Monoclinic MnGeSSe from first principles

MnGeSSe was modelled from SnGeSSe (Pm; itself made from GeSe by substitution) by replacing Sn by Mn.

How was it computed?
The geometry is from rev-vdW-DF2 (VASP, 500 eV cutoff) under symmetry constraints. Single-point runs followed with LDA (GPAW).

Computing times, on virtual CPUs of a shared server
Method | k-points | One run
rev-vdW-DF2 (VASP) | 8×9×3 | not given
LDA (GPAW) | 8×9×3 | 2.6 min on 8 CPUs
One run is the wall time to compute the 8-atom cell from scratch, at fixed geometry with those k-points, plus any analysis of its bands, orbitals and charges, which differs between methods.

An atom moved by 1.0 Å as the cell relaxed, so its bonds may not be those that it was built with. The density of states is a broadened average over interpolated bands, and can be 20% or more from the value at the Fermi level itself. The formation energy's elemental references include antiferromagnetic fcc Mn and the S8 molecule. The spins were started parallel, and another order may lie lower.

What does the calculation predict?
Property | rev-vdW-DF2 | LDA
Formation energy (eV/atom) | −0.319 | n/a
Spin moment per atom (μB) | 1.21 | 1.18
Volume per atom (Å³) | 19.83 | n/a
Density of states at E_F (states/eV per atom) | 0.24 | 0.31

It has no band gap in rev-vdW-DF2, and the states at the Fermi level are mainly Mn d.

What is known of its stability?
Local-orbital LDA in the program SIESTA relaxes the crystal into a higher symmetry, or very nearly so.

Where are the atoms?
The crystal is monoclinic (Pm). Its primitive cell in extended XYZ format, in Å:
8
Lattice="3.8585 0 0.0012 0 3.8243 0 0.0069 0 10.7501" pbc="T T T"
S 0.93 1.912 9.363
S 2.786 0 1.174
Ge 1.079 1.912 1.199
Ge 2.935 0 4.041
Se 2.883 0 6.798
Se 0.931 1.912 4.143
Mn 2.958 0 9.45
Mn 0.961 1.912 6.837